Relaxed structures: Ge4SiC5

In Ge4SiC5, every Ge atom was replaced by Ti, Nb or Hf. Each began in the structure of Ge4SiC5, and the atoms and the lattice relaxed within its symmetry.

Ti4SiC5 (R3m), unstable to distortion according to a learned potential, relaxed in rev-vdW-DF2 (VASP):
{"group": "R3m", "cell": {"a": 2.998, "c": 45.141}, "sites": [["C", "3a", 0, 0, 0.356], ["C", "3a", 0, 0, 0.3851], ["C", "3a", 0, 0, 0.6238], ["C", "3a", 0, 0, 0.7882], ["C", "3a", 0, 0, 0.9444], ["Si", "3a", 0, 0, 0.1987], ["Ti", "3a", 0, 0, 0.1409], ["Ti", "3a", 0, 0, 0.5776], ["Ti", "3a", 0, 0, 0.7445], ["Ti", "3a", 0, 0, 0.9908]]}

Nb4SiC5 (R3m), unstable to distortion according to a learned potential, relaxed in rev-vdW-DF2 (VASP):
{"group": "R3m", "cell": {"a": 3.056, "c": 46.446}, "sites": [["C", "3a", 0, 0, 0.3541], ["C", "3a", 0, 0, 0.3829], ["C", "3a", 0, 0, 0.6251], ["C", "3a", 0, 0, 0.7874], ["C", "3a", 0, 0, 0.9436], ["Nb", "3a", 0, 0, 0.1436], ["Nb", "3a", 0, 0, 0.5784], ["Nb", "3a", 0, 0, 0.7445], ["Nb", "3a", 0, 0, 0.9906], ["Si", "3a", 0, 0, 0.1998]]}

Hf4SiC5 (R3m), unstable to distortion according to a learned potential, relaxed in rev-vdW-DF2 (VASP):
{"group": "R3m", "cell": {"a": 3.356, "c": 44.709}, "sites": [["C", "3a", 0, 0, 0.0554], ["C", "3a", 0, 0, 0.2123], ["C", "3a", 0, 0, 0.3731], ["C", "3a", 0, 0, 0.6147], ["C", "3a", 0, 0, 0.6456], ["Hf", "3a", 0, 0, 0.0065], ["Hf", "3a", 0, 0, 0.2597], ["Hf", "3a", 0, 0, 0.4211], ["Hf", "3a", 0, 0, 0.861], ["Si", "3a", 0, 0, 0.8005]]}

Nb4SiC5 (R3m), held on the lattice of Ge4SiC5, relaxed in r2SCAN+rVV10 (VASP):
{"group": "R3m", "cell": {"a": 3.023, "c": 47.539}, "sites": [["C", "3a", 0, 0, 0.0553], ["C", "3a", 0, 0, 0.2128], ["C", "3a", 0, 0, 0.3758], ["C", "3a", 0, 0, 0.6175], ["C", "3a", 0, 0, 0.6454], ["Nb", "3a", 0, 0, 0.0092], ["Nb", "3a", 0, 0, 0.2549], ["Nb", "3a", 0, 0, 0.4217], ["Nb", "3a", 0, 0, 0.8567], ["Si", "3a", 0, 0, 0.8006]]}

Nb4SiC5 (R3m), held on the lattice of Ge4SiC5, relaxed in rev-vdW-DF2 (VASP):
{"group": "R3m", "cell": {"a": 3.037, "c": 47.661}, "sites": [["C", "3a", 0, 0, 0.3544], ["C", "3a", 0, 0, 0.3823], ["C", "3a", 0, 0, 0.6245], ["C", "3a", 0, 0, 0.7871], ["C", "3a", 0, 0, 0.9444], ["Nb", "3a", 0, 0, 0.1434], ["Nb", "3a", 0, 0, 0.5786], ["Nb", "3a", 0, 0, 0.745], ["Nb", "3a", 0, 0, 0.9906], ["Si", "3a", 0, 0, 0.1996]]}
